Relaxed structures: WMoS3Te

In WMoS3Te, one W atom in 4 was replaced by In or Sb. All runs used one cell of 24 atoms, in which the atoms and the lattice relaxed.

In substituting for W in WMoS3Te (P3m1), 1 in 4, relaxed in r2SCAN+D3(BJ) (VASP):
{"group": "P3m1", "cell": {"a": 6.676, "c": 12.561}, "sites": [["In", "1a", 0, 0, 0.7595], ["Mo", "1c", "2/3", "1/3", 0.231], ["Mo", "3d", 0.1667, 0.3334, 0.2309], ["S", "1a", 0, 0, 0.1149], ["S", "1c", "2/3", "1/3", 0.6388], ["S", "1c", "2/3", "1/3", 0.8747], ["S", "3d", 0.1762, 0.3523, 0.6334], ["S", "3d", 0.1777, 0.3554, 0.8805], ["S", "3d", 0.5001, 0.0002, 0.1153], ["Te", "1a", 0, 0, 0.3825], ["Te", "3d", 0.5, 0.0001, 0.3825], ["W", "3d", 0.0063, 0.5032, 0.7568]]}

In substituting for W in WMoS3Te (P3m1), 1 in 4, relaxed in rev-vdW-DF2 (VASP):
{"group": "P3m1", "cell": {"a": 6.682, "c": 12.523}, "sites": [["In", "1a", 0, 0, 0.7599], ["Mo", "1c", "2/3", "1/3", 0.2311], ["Mo", "3d", 0.1666, 0.3333, 0.231], ["S", "1a", 0, 0, 0.1136], ["S", "1c", "2/3", "1/3", 0.6366], ["S", "1c", "2/3", "1/3", 0.8759], ["S", "3d", 0.1762, 0.3524, 0.6314], ["S", "3d", 0.1784, 0.3568, 0.882], ["S", "3d", 0.5001, 0.0002, 0.1141], ["Te", "1a", 0, 0, 0.3848], ["Te", "3d", 0.5, 0.0001, 0.3847], ["W", "3d", 0.0054, 0.5027, 0.7562]]}

Sb substituting for W in WMoS3Te (P3m1), 1 in 4, spin-polarized, relaxed in r2SCAN+D3(BJ) (VASP):
{"group": "P3m1", "cell": {"a": 6.688, "c": 12.594}, "sites": [["Mo", "1c", "2/3", "1/3", 0.2309], ["Mo", "3d", 0.1667, 0.3334, 0.2307], ["S", "1a", 0, 0, 0.1148], ["S", "1c", "2/3", "1/3", 0.6392], ["S", "1c", "2/3", "1/3", 0.8747], ["S", "3d", 0.1765, 0.353, 0.6353], ["S", "3d", 0.1782, 0.3564, 0.88], ["S", "3d", 0.5001, 0.0002, 0.1151], ["Sb", "1a", 0, 0, 0.7605], ["Te", "1a", 0, 0, 0.3814], ["Te", "3d", 0.5, 0, 0.3815], ["W", "3d", 0.0061, 0.503, 0.757]]}

Sb substituting for W in WMoS3Te (P3m1), 1 in 4, spin-polarized, relaxed in rev-vdW-DF2 (VASP):
{"group": "P3m1", "cell": {"a": 6.7, "c": 12.555}, "sites": [["Mo", "1c", "2/3", "1/3", 0.2309], ["Mo", "3d", 0.1667, 0.3333, 0.2309], ["S", "1a", 0, 0, 0.1137], ["S", "1c", "2/3", "1/3", 0.6372], ["S", "1c", "2/3", "1/3", 0.8758], ["S", "3d", 0.1776, 0.3552, 0.6328], ["S", "3d", 0.1795, 0.359, 0.8816], ["S", "3d", 0.5001, 0.0002, 0.114], ["Sb", "1a", 0, 0, 0.7602], ["Te", "1a", 0, 0, 0.3836], ["Te", "3d", 0.5, 0.0001, 0.3836], ["W", "3d", 0.0058, 0.5029, 0.7566]]}
